Relaxed structures: Ag2FeSnS4

In Ag2FeSnS4, every Sn atom was replaced by Si, V or Pb. Each began in the structure of Ag2FeSnS4, and the atoms and the lattice relaxed within its symmetry.

Ag2FeSnS4 (Fmm2), spin-polarized, relaxed in r2SCAN:
{"group": "Fmm2", "cell": {"a": 7.835, "b": 7.837, "c": 11.901}, "sites": [["Ag", "8b", 0.25, 0.25, 0.2501], ["Fe", "4a", 0, 0, 0.9998], ["S", "8c", 0, 0.2402, 0.114], ["S", "8d", 0.2406, 0, 0.886], ["Sn", "4a", 0, 0, 0.5002]]}

Ag2FeSnS4 (Fmm2), spin-polarized, relaxed in HSE06:
{"group": "Fmm2", "cell": {"a": 7.892, "b": 7.893, "c": 12.001}, "sites": [["Ag", "8b", 0.25, 0.25, 0.25], ["Fe", "4a", 0, 0, 0.0001], ["S", "8c", 0, 0.2469, 0.1136], ["S", "8d", 0.2469, 0, 0.8864], ["Sn", "4a", 0, 0, 0.5]]}

Ag2FeSiS4 (Fmm2), spin-polarized, relaxed in r2SCAN:
{"group": "Fmm2", "cell": {"a": 7.507, "b": 7.508, "c": 11.775}, "sites": [["Ag", "8b", 0.25, 0.25, 0.25], ["Fe", "4a", 0, 0, 0.0001], ["S", "8c", 0, 0.2338, 0.6048], ["S", "8d", 0.234, 0, 0.3952], ["Si", "4a", 0, 0, 0.5]]}

Ag2FeSiS4 (Fmm2), spin-polarized, relaxed in HSE06:
{"group": "Fmm2", "cell": {"a": 7.586, "b": 7.588, "c": 11.797}, "sites": [["Ag", "8b", 0.25, 0.25, 0.25], ["Fe", "4a", 0, 0, 0.0001], ["S", "8c", 0, 0.23, 0.605], ["S", "8d", 0.23, 0, 0.395], ["Si", "4a", 0, 0, 0.5]]}

Ag2FePbS4 (Fmm2), spin-polarized, relaxed in r2SCAN:
{"group": "Fmm2", "cell": {"a": 7.939, "b": 8.419, "c": 11.378}, "sites": [["Ag", "8b", 0.25, 0.25, 0.2533], ["Fe", "4a", 0, 0, 0.9927], ["Pb", "4a", 0, 0, 0.5172], ["S", "8c", 0, 0.202, 0.1178], ["S", "8d", 0.2295, 0, 0.874]]}

Ag2FeVS4 (Amm2), held on the lattice of Ag2FeSnS4, spin-polarized, relaxed in PBEsol:
{"group": "Amm2", "cell": {"a": 7.755, "b": 7.761, "c": 11.6}, "sites": [["Ag", "8f", 0.2518, 0.2483, 0.7499], ["Fe", "2a", 0, 0, 0.0003], ["Fe", "2b", 0.5, 0, 0.5], ["S", "4c", 0.2433, 0, 0.604], ["S", "4c", 0.253, 0, 0.1076], ["S", "4d", 0, 0.2478, 0.3928], ["S", "4e", 0.5, 0.2428, 0.8958], ["V", "2a", 0, 0, 0.4975], ["V", "2b", 0.5, 0, 0.0025]]}

Ag2FeVS4 (Amm2), held on the lattice of Ag2FeSnS4, spin-polarized, relaxed in r2SCAN:
{"group": "Amm2", "cell": {"a": 7.835, "b": 7.836, "c": 11.904}, "sites": [["Ag", "8f", 0.2498, 0.2492, 0.2499], ["Fe", "2a", 0, 0, 0.9993], ["Fe", "2b", 0.5, 0, 0.5007], ["S", "4c", 0.2467, 0, 0.6055], ["S", "4c", 0.2545, 0, 0.1068], ["S", "4d", 0, 0.2466, 0.3921], ["S", "4e", 0.5, 0.246, 0.8956], ["V", "2a", 0, 0, 0.4981], ["V", "2b", 0.5, 0, 0.002]]}

Ag2FeVS4 (Amm2), held on the lattice of Ag2FeSnS4, spin-polarized, relaxed in HSE06:
{"group": "Amm2", "cell": {"a": 7.894, "b": 7.893, "c": 11.999}, "sites": [["Ag", "8f", 0.2513, 0.2485, 0.75], ["Fe", "2a", 0, 0, 0.0003], ["Fe", "2b", 0.5, 0, 0.4999], ["S", "4c", 0.2357, 0, 0.6037], ["S", "4c", 0.2628, 0, 0.1052], ["S", "4d", 0, 0.2372, 0.3951], ["S", "4e", 0.5, 0.2357, 0.896], ["V", "2a", 0, 0, 0.4985], ["V", "2b", 0.5, 0, 0.0014]]}
